Relaxed structures: Cu2ZnGeS4

In Cu2ZnGeS4, one Cu atom in 10 was replaced by Ca, Fe or Sn. All runs used one cell of 40 atoms, in which the atoms and the lattice relaxed.

Ca substituting for Cu in Cu2ZnGeS4 (I-42m), 1 in 10, relaxed in r2SCAN (our DFT code):
{"group": "I-4", "cell": {"a": 11.897, "c": 10.854}, "sites": [["Ca", "2a", 0, 0, 0], ["Cu", "2b", 0, 0, 0.5], ["Cu", "8g", 0.0954, 0.7025, 0.9971], ["Cu", "8g", 0.1022, 0.6968, 0.4993], ["Ge", "2d", 0, 0.5, 0.75], ["Ge", "8g", 0.1035, 0.2054, 0.2613], ["S", "8g", 0.0505, 0.35, 0.8736], ["S", "8g", 0.0511, 0.3518, 0.3839], ["S", "8g", 0.0529, 0.8321, 0.1482], ["S", "8g", 0.0555, 0.8501, 0.617], ["S", "8g", 0.2415, 0.2451, 0.1194], ["Zn", "2c", 0, 0.5, 0.25], ["Zn", "8g", 0.0997, 0.2069, 0.7359]]}

Ca substituting for Cu in Cu2ZnGeS4 (I-42m), 1 in 10, relaxed in PBEsol (our DFT code):
{"group": "I-4", "cell": {"a": 11.835, "c": 10.754}, "sites": [["Ca", "2a", 0, 0, 0], ["Cu", "2b", 0, 0, 0.5], ["Cu", "8g", 0.0954, 0.7025, 0.9968], ["Cu", "8g", 0.1019, 0.6968, 0.4994], ["Ge", "2d", 0, 0.5, 0.75], ["Ge", "8g", 0.104, 0.2057, 0.2616], ["S", "8g", 0.0508, 0.3532, 0.386], ["S", "8g", 0.051, 0.3493, 0.875], ["S", "8g", 0.0539, 0.8314, 0.1473], ["S", "8g", 0.0542, 0.8497, 0.6151], ["S", "8g", 0.2426, 0.2456, 0.1171], ["Zn", "2c", 0, 0.5, 0.25], ["Zn", "8g", 0.0997, 0.2067, 0.7358]]}

Ca substituting for Cu in Cu2ZnGeS4 (I-42m), 1 in 10, relaxed in r2SCAN+rVV10 (our DFT code):
{"group": "I-4", "cell": {"a": 11.844, "c": 10.813}, "sites": [["Ca", "2a", 0, 0, 0], ["Cu", "2b", 0, 0, 0.5], ["Cu", "8g", 0.0948, 0.7039, 0.9973], ["Cu", "8g", 0.1021, 0.6962, 0.499], ["Ge", "2d", 0, 0.5, 0.75], ["Ge", "8g", 0.1038, 0.2056, 0.2618], ["S", "8g", 0.0506, 0.3493, 0.8737], ["S", "8g", 0.0516, 0.3524, 0.3845], ["S", "8g", 0.053, 0.8324, 0.1491], ["S", "8g", 0.0556, 0.8499, 0.6162], ["S", "8g", 0.2413, 0.245, 0.1191], ["Zn", "2c", 0, 0.5, 0.25], ["Zn", "8g", 0.0994, 0.2071, 0.7351]]}

Fe substituting for Cu in Cu2ZnGeS4 (I-42m), 1 in 10, spin-polarized, relaxed in r2SCAN (our DFT code):
{"group": "I-4", "cell": {"a": 11.818, "c": 10.648}, "sites": [["Cu", "2b", 0, 0, 0.5], ["Cu", "8g", 0.1, 0.6998, 0.4997], ["Cu", "8g", 0.1004, 0.7, 0.9987], ["Fe", "2a", 0, 0, 0], ["Ge", "2d", 0, 0.5, 0.75], ["Ge", "8g", 0.0999, 0.2005, 0.2514], ["S", "8g", 0.0463, 0.8481, 0.1222], ["S", "8g", 0.0486, 0.3549, 0.8766], ["S", "8g", 0.0519, 0.3465, 0.3779], ["S", "8g", 0.0543, 0.8512, 0.6226], ["S", "8g", 0.2451, 0.2489, 0.1236], ["Zn", "2c", 0, 0.5, 0.25], ["Zn", "8g", 0.0998, 0.2007, 0.7495]]}

Fe substituting for Cu in Cu2ZnGeS4 (I-42m), 1 in 10, spin-polarized, relaxed in PBEsol (our DFT code):
{"group": "I-4", "cell": {"a": 11.757, "c": 10.547}, "sites": [["Cu", "2b", 0, 0, 0.5], ["Cu", "8g", 0.0994, 0.6995, 0.4996], ["Cu", "8g", 0.1006, 0.701, 0.9985], ["Fe", "2a", 0, 0, 0], ["Ge", "2d", 0, 0.5, 0.75], ["Ge", "8g", 0.0998, 0.2003, 0.2511], ["S", "8g", 0.0471, 0.8505, 0.1184], ["S", "8g", 0.0488, 0.3538, 0.8788], ["S", "8g", 0.0523, 0.3479, 0.3798], ["S", "8g", 0.053, 0.8508, 0.6208], ["S", "8g", 0.2466, 0.2501, 0.1221], ["Zn", "2c", 0, 0.5, 0.25], ["Zn", "8g", 0.0994, 0.2006, 0.7502]]}

Fe substituting for Cu in Cu2ZnGeS4 (I-42m), 1 in 10, spin-polarized, relaxed in r2SCAN+rVV10 (our DFT code):
{"group": "I-4", "cell": {"a": 11.771, "c": 10.603}, "sites": [["Cu", "2b", 0, 0, 0.5], ["Cu", "8g", 0.1, 0.6997, 0.4998], ["Cu", "8g", 0.1003, 0.7, 0.9987], ["Fe", "2a", 0, 0, 0], ["Ge", "2d", 0, 0.5, 0.75], ["Ge", "8g", 0.0998, 0.2005, 0.2514], ["S", "8g", 0.0465, 0.8482, 0.122], ["S", "8g", 0.0486, 0.3546, 0.8768], ["S", "8g", 0.0518, 0.3467, 0.3782], ["S", "8g", 0.0541, 0.8512, 0.6224], ["S", "8g", 0.2453, 0.2489, 0.1234], ["Zn", "2c", 0, 0.5, 0.25], ["Zn", "8g", 0.0998, 0.2007, 0.7495]]}

Sn substituting for Cu in Cu2ZnGeS4 (I-42m), 1 in 10, relaxed in r2SCAN (our DFT code):
{"group": "I-4", "cell": {"a": 11.914, "c": 10.874}, "sites": [["Cu", "2b", 0, 0, 0.5], ["Cu", "8g", 0.0946, 0.7017, 0.9953], ["Cu", "8g", 0.1026, 0.6971, 0.4996], ["Ge", "2d", 0, 0.5, 0.75], ["Ge", "8g", 0.1034, 0.2068, 0.2625], ["S", "8g", 0.0506, 0.3528, 0.3855], ["S", "8g", 0.0512, 0.3502, 0.8724], ["S", "8g", 0.0546, 0.8268, 0.1516], ["S", "8g", 0.0559, 0.8506, 0.6172], ["S", "8g", 0.2407, 0.2444, 0.119], ["Sn", "2a", 0, 0, 0], ["Zn", "2c", 0, 0.5, 0.25], ["Zn", "8g", 0.0997, 0.2073, 0.7344]]}

Sn substituting for Cu in Cu2ZnGeS4 (I-42m), 1 in 10, relaxed in PBEsol (our DFT code):
{"group": "I-4", "cell": {"a": 11.857, "c": 10.766}, "sites": [["Cu", "2b", 0, 0, 0.5], ["Cu", "8g", 0.0948, 0.7012, 0.9946], ["Cu", "8g", 0.1023, 0.6975, 0.4998], ["Ge", "2d", 0, 0.5, 0.75], ["Ge", "8g", 0.104, 0.207, 0.2625], ["S", "8g", 0.0501, 0.354, 0.3874], ["S", "8g", 0.0518, 0.3495, 0.874], ["S", "8g", 0.0545, 0.8503, 0.6155], ["S", "8g", 0.0557, 0.8256, 0.1503], ["S", "8g", 0.2421, 0.2452, 0.1168], ["Sn", "2a", 0, 0, 0], ["Zn", "2c", 0, 0.5, 0.25], ["Zn", "8g", 0.0997, 0.207, 0.7347]]}

Sn substituting for Cu in Cu2ZnGeS4 (I-42m), 1 in 10, relaxed in SG4 (VASP):
{"group": "I-4", "cell": {"a": 11.831, "c": 10.772}, "sites": [["Cu", "2b", 0, 0, 0.5], ["Cu", "8g", 0.0938, 0.7035, 0.9947], ["Cu", "8g", 0.102, 0.6966, 0.4991], ["Ge", "2d", 0, 0.5, 0.75], ["Ge", "8g", 0.1041, 0.2073, 0.2634], ["S", "8g", 0.0515, 0.3542, 0.3875], ["S", "8g", 0.0518, 0.3495, 0.8733], ["S", "8g", 0.0552, 0.8263, 0.1522], ["S", "8g", 0.0556, 0.8502, 0.6151], ["S", "8g", 0.2408, 0.2448, 0.1174], ["Sn", "2a", 0, 0, 0], ["Zn", "2c", 0, 0.5, 0.25], ["Zn", "8g", 0.0993, 0.2075, 0.7334]]}

Sn substituting for Cu in Cu2ZnGeS4 (I-42m), 1 in 10, relaxed in r2SCAN+rVV10 (our DFT code):
{"group": "I-4", "cell": {"a": 11.86, "c": 10.833}, "sites": [["Cu", "2b", 0, 0, 0.5], ["Cu", "8g", 0.0939, 0.703, 0.9955], ["Cu", "8g", 0.1026, 0.6966, 0.4993], ["Ge", "2d", 0, 0.5, 0.75], ["Ge", "8g", 0.1037, 0.2071, 0.2631], ["S", "8g", 0.0511, 0.3535, 0.3862], ["S", "8g", 0.0514, 0.3496, 0.8724], ["S", "8g", 0.0547, 0.8271, 0.1526], ["S", "8g", 0.056, 0.8503, 0.6164], ["S", "8g", 0.2404, 0.2443, 0.1186], ["Sn", "2a", 0, 0, 0], ["Zn", "2c", 0, 0.5, 0.25], ["Zn", "8g", 0.0995, 0.2075, 0.7335]]}
